Crystal record: TiV2Cu (F-43m)

TiV2Cu was derived from TiV2Ir (F-43m) by replacing Ir by Cu.

The geometry is from r2SCAN (our DFT code, 500 eV cutoff) under symmetry constraints. Values from PBEsol (our DFT code) follow a separate relaxation.

Computing times, on virtual CPUs of a shared AMD EPYC server
Method | k-points | One run
r2SCAN (our DFT code) | 12×12×12 | 33 s on 1 CPU
PBEsol (our DFT code) | 12×12×12 | 24 s on 1 CPU
rSCAN (GPAW) | 12×12×12 | not given
MS1 (VASP) | 12×12×12 | not given
HSE06 (our DFT code) | 10×10×10 | 34 s on 6 CPUs
One run is the wall time to compute the 4-atom cell from scratch, at fixed geometry with those k-points, plus any analysis of its bands, orbitals and charges, which differs between methods.

The plasma energy is the unscreened one, from the bands' slopes on the Fermi surface, which was sampled on a fine grid of its own, and not on the k-mesh. It is not the plasmon's energy, which is shifted by transitions between bands. Among metals that have been measured, Drude fits to optical data mostly come within 10% of such values for simple and noble metals. They are up to about 40% lower for transition metals and their compounds, and lower still for strongly correlated ones. The resistivity is only the part that phonons cause in a perfect, ordered crystal, by the Boltzmann equation with harmonic phonons and no thermal expansion. In tests, half of 74 compounds measured 1.1 to 2 times r2SCAN's value, or 1.2 to 2.1 times PBEsol's, in part from their defects. A quarter measured more, carbides often several times as much, and a few about a third less than was computed. With a mean free path under about 3 nm a real metal's resistivity begins to saturate. That is left out, and may be why PBEsol puts titanium's and vanadium's about 25% high. Vanadium's is 60% high in r2SCAN, which makes its coupling too strong.

The crystal is cubic (F-43m). Its primitive cell in extended XYZ format, in Å:
4
Lattice="0 3.0041 3.0041 3.0041 0 3.0041 3.0041 3.0041 0" pbc="T T T"
Ti 0 0 0
V 3.004 3.004 3.004
V 4.506 4.506 4.506
Cu 1.502 1.502 1.502

Formation energy (eV/atom): r2SCAN gives 0.106, PBEsol gives 0.089
Volume per atom (Å³): r2SCAN gives 13.56, PBEsol gives 13.27
Resistivity from phonons at 300 K (mean over directions), in μΩ cm: r2SCAN gives 37.2, PBEsol gives 31.4
Drude plasma energy (mean over directions), in eV: r2SCAN gives 3.97, PBEsol gives 4.12

It has no band gap in r2SCAN, and the states at the Fermi level are mainly V d. It has none in HSE06 either.

At 0 K, r2SCAN finds no imaginary vibration in a supercell of 256 atoms. In r2SCAN it is unstable against its elements.